Computed properties of Hf3NbFe8 (P3m1)

This crystal was derived from Hf3TaFe8 (P3m1) by replacing Ta by Nb.

VASP relaxed the cell in PBE, with PBE PAW potentials (Fe, Nb_sv, Hf_pv), a 450 eV cutoff, Gaussian smearing of 0.1 eV. That geometry also served for SCAN (VASP). A copy was also relaxed with the machine-learned potential PET-OMat-S.

Computing times, on virtual CPUs of a shared server
Method | k-points | One run
PBE (VASP) | 8×8×4 | 4.2 min on 8 CPUs
SCAN (VASP) | 8×8×4 | 5.8 min on 12 CPUs
PET-OMat-S | n/a | under 1 s on 1 CPU
One run is the wall time to compute the 12-atom cell from scratch, at fixed geometry with those k-points, plus any analysis of its bands, orbitals and charges, which differs between methods.

The density of states is a broadened average over interpolated bands, and can be 20% or more from the value at the Fermi level itself. The spins were started parallel, and another order may lie lower.

The crystal is trigonal, P3m1 (No. 156), with a = 4.905 Å, c = 7.982 Å. Its sites are Fe 1c (2/3, 1/3, 0.501), 1c (2/3, 1/3, 0.999), 3d (0.3304, 0.1652, 0.748), 3d (0.0034, 0.5017, 0.252); Hf 1a (0, 0, 0.441), 1a (0, 0, 0.063), 1b (1/3, 2/3, 0.935); Nb 1b (1/3, 2/3, 0.562).

Formation energy (eV/atom): PBE gives −0.278, PET-OMat-S gives −0.260
Spin moment per atom (μB): PBE gives 0.97, SCAN gives 1.23
Volume per atom (Å³): PBE gives 13.86, PET-OMat-S gives 13.72
Bulk modulus (GPa): PET-OMat-S gives 112
Density of states within 0.4 eV of E_F (states/eV per atom): PBE gives 1.02, SCAN gives 0.66

It has no band gap in PBE, and the states at the Fermi level are mainly Fe d.

At 0 K, PET-OMat-S finds no imaginary vibration in a supercell of 48 atoms.